Tetragonal Ge4SnSe5 from first principles

This crystal was modelled from Pb4SnSe5 (I4/mmm; itself made from Pb4SnS5 by substitution) by replacing Pb by Ge.

Method
PBEsol: plane-wave DFT (VASP), gave the structure
PET-OMat-S: machine-learned potential, relaxed for itself

Computing times, on virtual CPUs of a shared server
Method | k-points | One run
PBEsol (VASP) | 9×9×9 | 3.1 min on 4 CPUs
PET-OMat-S | n/a | under 1 s on 1 CPU
One run is the wall time to compute the 10-atom cell from scratch, at fixed geometry with those k-points, plus any analysis of its bands, orbitals and charges, which differs between methods.

A machine-learned potential finds that this structure, once disturbed, distorts and gains at least 22 meV per atom.

Properties
Formation energy (eV/atom): PBEsol gives −0.261, PET-OMat-S gives −0.239
Volume per atom (Å³): PBEsol gives 22.60, PET-OMat-S gives 24.07

It has no band gap in PBEsol.

Stability
At 0 K, PET-OMat-S finds it unstable, with imaginary vibration at the zone centre (down to 105i cm⁻¹).

Structure
Tetragonal, I4/mmm (No. 139), with a = 3.999 Å, c = 28.262 Å
Se 2b (0, 0, 1/2), 4e (0, 0, 0.3003), 4e (0, 0, 0.1041)
Sn 2a (0, 0, 0)
Ge 4e (0, 0, 0.3965), 4e (0, 0, 0.1997)

Sn has 6 Se at 2.83 to 2.94 Å; Ge has 6 Se at 2.70 to 2.93 Å.